Crystal record: C6H4ClAs3 (P-1)

C6H4ClAs3 was modelled from C6H4ClN3 (P-1) by replacing N by As.

How was it computed?
We optimised the atoms and lattice with plane-wave rVV10 in the DFT code, keeping the symmetry. We then ran the hybrid HSE06+D3(BJ) on the result. For comparison we relaxed it with r2SCAN+D3(BJ).

Computing times, on virtual CPUs of a shared AMD EPYC server
Method | k-points | One run
rVV10 | 5×5×4 | 2 min on 2 CPUs
r2SCAN+D3(BJ) | 5×5×4 | 62 s on 2 CPUs
HSE06+D3(BJ) | 3×3×2 | 46 s on 4 CPUs
HISS | 3×3×2 | 55 s on 4 CPUs
One run is the wall time to compute the 28-atom cell from scratch, at fixed geometry with those k-points, plus any analysis of its bands, orbitals and charges, which differs between methods.

An atom moved by 1.3 Å as the cell relaxed, so its bonds may not be those that it was built with. The cell's proportions changed by 82% as it relaxed. The formation energy's elemental references include diamond-cubic C.

Where are the atoms?
Triclinic, P-1 (No. 2), with a = 7.155 Å, b = 7.969 Å, c = 8.577 Å, α = 64.9°, β = 70.1°, γ = 82.8°
H 2i (0.697, 0.510, 0.086), 2i (0.719, 0.053, 0.244), 2i (0.088, 0.178, 0.145), 2i (0.050, 0.109, 0.582)
C 2i (0.194, 0.582, 0.689), 2i (0.675, 0.422, 0.229), 2i (0.503, 0.166, 0.587), 2i (0.424, 0.003, 0.732), 2i (0.185, 0.065, 0.196), 2i (0.109, 0.911, 0.344)
As 2i (0.280, 0.699, 0.421), 2i (0.429, 0.273, 0.370), 2i (0.472, 0.128, 0.058)
Cl 2i (0.019, 0.565, 0.197)

What does the calculation predict?
Property | rVV10 | HSE06+D3(BJ) | r2SCAN+D3(BJ)
Band gap (eV) | 0.94 | 1.40 | 1.40
Formation energy (eV/atom) | 0.263 | n/a | 0.287
Volume per atom (Å³) | 14.87 | n/a | 14.75
Harmonic-mean electron mass (m_e) | 0.753 | n/a | n/a

In rVV10 the gap is indirect; the valence edge is mainly As p and C p; the conduction edge is mainly As p and C p.

What is known of its stability?
In rVV10 it is unstable against its elements.